Relaxed structures: WMo3Te8

One point defect at a time was put into WMo3Te8: Mo vacancy (site 1 of 2); W-on-Mo antisite (site 1 of 2); Te vacancy (site 1 of 4). The perfect cell has 24 atoms. Its lattice was held, and the atoms relaxed.

A neutral Mo vacancy (site 1 of 2) in WMo3Te8 (Imm2), 24-atom cell, relaxed in rev-vdW-DF2 (VASP):
23
Lattice="-7.07 0 0 -3.535 0 6.1228 1.7675 14.0687 3.0614" pbc="T T T"
Te -7.019 1.748 2.021
Te -3.592 1.748 2.02
Mo -3.54 7.031 2.036
Mo -0.002 7.032 2.037
Mo -0.002 14.065 3.991
Te -7.075 5.215 4.076
Te -3.537 5.213 4.075
Te -7.073 8.846 4.082
Te -3.539 8.846 4.077
Te -8.842 1.745 5.111
Te -5.306 1.906 5.126
Mo -5.304 7.029 5.098
Mo -1.772 7.03 5.098
Te -5.251 12.313 5.083
Te -1.825 12.313 5.081
Te -8.842 5.215 7.138
Te -5.305 5.216 7.143
Te -8.839 8.849 7.136
Te -5.307 8.847 7.137
W -5.193 14.065 7.192
W -1.885 14.065 7.19
Te -3.538 12.155 8.187
Te -7.074 12.316 8.172

A neutral W-on-Mo antisite (site 1 of 2) in WMo3Te8 (Imm2), 24-atom cell, relaxed in rev-vdW-DF2 (VASP):
{"group": "Fmm2", "cell": {"a": 7.07, "b": 28.137, "c": 12.246}, "sites": [["Mo", "4a", 0, 0, 0.8333], ["Mo", "8b", 0.25, 0.25, 0.4167], ["Mo", "8c", 0, 0.25, 0.1667], ["Te", "8c", 0, 0.0646, 0.1667], ["Te", "8c", 0, 0.0648, 0.667], ["Te", "8c", 0, 0.1855, 0.3334], ["Te", "8c", 0, 0.1855, 0.8333], ["Te", "16e", 0.2496, 0.0648, 0.9165], ["Te", "16e", 0.25, 0.1855, 0.5833], ["W", "4a", 0, 0, 0.3338], ["W", "8d", 0.2493, 0, 0.5831]]}

A neutral Te vacancy (site 1 of 4) in WMo3Te8 (Imm2), 24-atom cell, relaxed in rev-vdW-DF2 (VASP):
23
Lattice="-7.07 0 0 -3.535 0 6.1228 1.7675 14.0687 3.0614" pbc="T T T"
Te -7.073 1.811 2.04
Te -3.532 1.809 2.039
Mo 0 7.049 2.04
Mo -3.535 7.043 2.139
Te -3.535 5.174 4.081
Te -7.07 5.268 4.12
Te -7.07 8.85 4.078
Mo -3.535 14.064 4.088
Mo 0 14.053 4.089
Te -8.837 1.807 5.104
Te -5.303 1.801 5.107
Mo -5.217 7.044 5.052
Mo -1.853 7.043 5.052
Te -5.297 12.236 5.097
Te -1.773 12.236 5.097
Te -8.803 5.269 7.123
Te -5.337 5.269 7.122
Te -8.84 8.85 7.143
Te -5.3 8.851 7.143
W -5.304 14.054 7.138
W -1.766 14.055 7.139
Te -7.07 12.239 8.174
Te -3.535 12.238 8.168
